Relaxed structures: C7H6N4Se

In C7H6N4Se, every Se atom was replaced by O or Te. Each began in the structure of C7H6N4Se, and the atoms and the lattice relaxed within its symmetry.

C7H6N4Se (P-1), relaxed in HSE06+D3 (VASP):
{"group": "P-1", "cell": {"a": 3.938, "b": 8.431, "c": 12.598, "alpha": 87.64, "beta": 81.97, "gamma": 81.55}, "sites": [["C", "2i", 0.1718, 0.7209, 0.5175], ["C", "2i", 0.1992, 0.161, 0.9451], ["C", "2i", 0.3204, 0.1385, 0.8363], ["C", "2i", 0.4125, 0.6037, 0.2467], ["C", "2i", 0.4142, 0.4853, 0.1628], ["C", "2i", 0.4525, 0.8213, 0.3412], ["C", "2i", 0.4699, 0.2436, 0.7641], ["H", "2i", 0.0009, 0.1663, 0.4679], ["H", "2i", 0.0295, 0.6209, 0.5403], ["H", "2i", 0.2737, 0.3883, 0.1953], ["H", "2i", 0.2911, 0.5417, 0.0955], ["H", "2i", 0.323, 0.567, 0.8695], ["H", "2i", 0.3834, 0.714, 0.5656], ["N", "2i", 0.0929, 0.1804, 0.0348], ["N", "2i", 0.2814, 0.5809, 0.3472], ["N", "2i", 0.3048, 0.7098, 0.4052], ["N", "2i", 0.4797, 0.0361, 0.6391], ["Se", "2i", 0.291, 0.954, 0.7626]]}

C7H6N4Se (P-1), relaxed in r2SCAN+D4 (our DFT code):
{"group": "P-1", "cell": {"a": 3.846, "b": 8.345, "c": 12.58, "alpha": 87.67, "beta": 82.88, "gamma": 81.5}, "sites": [["C", "2i", 0.177, 0.7227, 0.5164], ["C", "2i", 0.1985, 0.1564, 0.9459], ["C", "2i", 0.3134, 0.1349, 0.8374], ["C", "2i", 0.4009, 0.4879, 0.1607], ["C", "2i", 0.4122, 0.6054, 0.245], ["C", "2i", 0.4631, 0.2417, 0.7649], ["C", "2i", 0.4673, 0.8224, 0.3409], ["H", "2i", 0.0046, 0.1643, 0.4713], ["H", "2i", 0.0377, 0.6201, 0.539], ["H", "2i", 0.254, 0.3915, 0.1931], ["H", "2i", 0.272, 0.5473, 0.0939], ["H", "2i", 0.3347, 0.5675, 0.8723], ["H", "2i", 0.3916, 0.72, 0.5658], ["N", "2i", 0.0967, 0.175, 0.036], ["N", "2i", 0.282, 0.5807, 0.3459], ["N", "2i", 0.3174, 0.7097, 0.4047], ["N", "2i", 0.4596, 0.0341, 0.6381], ["Se", "2i", 0.2745, 0.9486, 0.7622]]}

C7H6N4O (P-1), relaxed in HSE06+D3 (VASP):
{"group": "P-1", "cell": {"a": 4.2, "b": 8.024, "c": 11.746, "alpha": 83.79, "beta": 88.37, "gamma": 75.4}, "sites": [["C", "2i", 0.1122, 0.7577, 0.5212], ["C", "2i", 0.2081, 0.1767, 0.9377], ["C", "2i", 0.3601, 0.1655, 0.8296], ["C", "2i", 0.3899, 0.5698, 0.264], ["C", "2i", 0.4045, 0.8168, 0.3364], ["C", "2i", 0.4172, 0.4244, 0.1937], ["C", "2i", 0.4946, 0.7259, 0.2386], ["H", "2i", 0.0576, 0.6402, 0.5625], ["H", "2i", 0.1162, 0.1412, 0.4901], ["H", "2i", 0.2809, 0.7998, 0.5738], ["H", "2i", 0.2971, 0.47, 0.1109], ["H", "2i", 0.3023, 0.3279, 0.2373], ["H", "2i", 0.3266, 0.639, 0.8237], ["N", "2i", 0.0805, 0.1921, 0.0258], ["N", "2i", 0.2528, 0.5717, 0.366], ["N", "2i", 0.2614, 0.7193, 0.4119], ["N", "2i", 0.4832, 0.9663, 0.3299], ["O", "2i", 0.3656, 0.024, 0.7758]]}

C7H6N4O (P-1), relaxed in r2SCAN+D4 (our DFT code):
{"group": "P-1", "cell": {"a": 4.155, "b": 7.971, "c": 11.682, "alpha": 96.78, "beta": 90.56, "gamma": 104.57}, "sites": [["C", "2i", 0.04, 0.4277, 0.2631], ["C", "2i", 0.1261, 0.2404, 0.5208], ["C", "2i", 0.1591, 0.573, 0.1932], ["C", "2i", 0.2203, 0.7282, 0.7625], ["C", "2i", 0.2226, 0.8186, 0.6648], ["C", "2i", 0.383, 0.1736, 0.0613], ["C", "2i", 0.4763, 0.8368, 0.8311], ["H", "2i", 0.0354, 0.3618, 0.8232], ["H", "2i", 0.0879, 0.8001, 0.4265], ["H", "2i", 0.2366, 0.5253, 0.1091], ["H", "2i", 0.2552, 0.1368, 0.5075], ["H", "2i", 0.2967, 0.3584, 0.5631], ["H", "2i", 0.3695, 0.6698, 0.2373], ["N", "2i", 0.0173, 0.2791, 0.4113], ["N", "2i", 0.1762, 0.4273, 0.3658], ["N", "2i", 0.2701, 0.1876, 0.973], ["N", "2i", 0.4518, 0.9684, 0.6708], ["O", "2i", 0.385, 0.0216, 0.2227]]}

C7H6N4Te (P-1), relaxed in rVV10 (VASP):
{"group": "P-1", "cell": {"a": 3.908, "b": 8.106, "c": 12.822, "alpha": 88.26, "beta": 84.02, "gamma": 80.31}, "sites": [["C", "2i", 0.1344, 0.1274, 0.1578], ["C", "2i", 0.1413, 0.1531, 0.05], ["C", "2i", 0.179, 0.1746, 0.3395], ["C", "2i", 0.2182, 0.2331, 0.2313], ["C", "2i", 0.3094, 0.2864, 0.5106], ["C", "2i", 0.347, 0.3876, 0.2357], ["C", "2i", 0.4542, 0.4961, 0.1464], ["H", "2i", 0.0506, 0.2977, 0.5551], ["H", "2i", 0.2302, 0.5574, 0.1061], ["H", "2i", 0.3647, 0.5782, 0.9127], ["H", "2i", 0.4156, 0.4061, 0.8264], ["H", "2i", 0.4343, 0.3897, 0.5319], ["H", "2i", 0.4697, 0.1667, 0.53], ["N", "2i", 0.0799, 0.0319, 0.37], ["N", "2i", 0.1401, 0.1739, 0.9589], ["N", "2i", 0.2749, 0.2955, 0.3985], ["N", "2i", 0.3808, 0.4211, 0.3354], ["Te", "2i", 0.0016, 0.0871, 0.7595]]}

C7H6N4Te (P-1), relaxed in r2SCAN+D4 (our DFT code):
{"group": "P-1", "cell": {"a": 3.965, "b": 8.132, "c": 12.921, "alpha": 88.67, "beta": 84.52, "gamma": 80.9}, "sites": [["C", "2i", 0.1257, 0.1275, 0.158], ["C", "2i", 0.1397, 0.1515, 0.0512], ["C", "2i", 0.1664, 0.1758, 0.3369], ["C", "2i", 0.2104, 0.2329, 0.2305], ["C", "2i", 0.2832, 0.2876, 0.5068], ["C", "2i", 0.3421, 0.3851, 0.2365], ["C", "2i", 0.4502, 0.4941, 0.1501], ["H", "2i", 0.0274, 0.2928, 0.5473], ["H", "2i", 0.2325, 0.5565, 0.1108], ["H", "2i", 0.3748, 0.5781, 0.9086], ["H", "2i", 0.3934, 0.3938, 0.5297], ["H", "2i", 0.4198, 0.4107, 0.8207], ["H", "2i", 0.4441, 0.1723, 0.5278], ["N", "2i", 0.0619, 0.0359, 0.3658], ["N", "2i", 0.1455, 0.1705, 0.9616], ["N", "2i", 0.2624, 0.2945, 0.3959], ["N", "2i", 0.372, 0.4177, 0.3351], ["Te", "2i", 0.019, 0.0797, 0.7614]]}
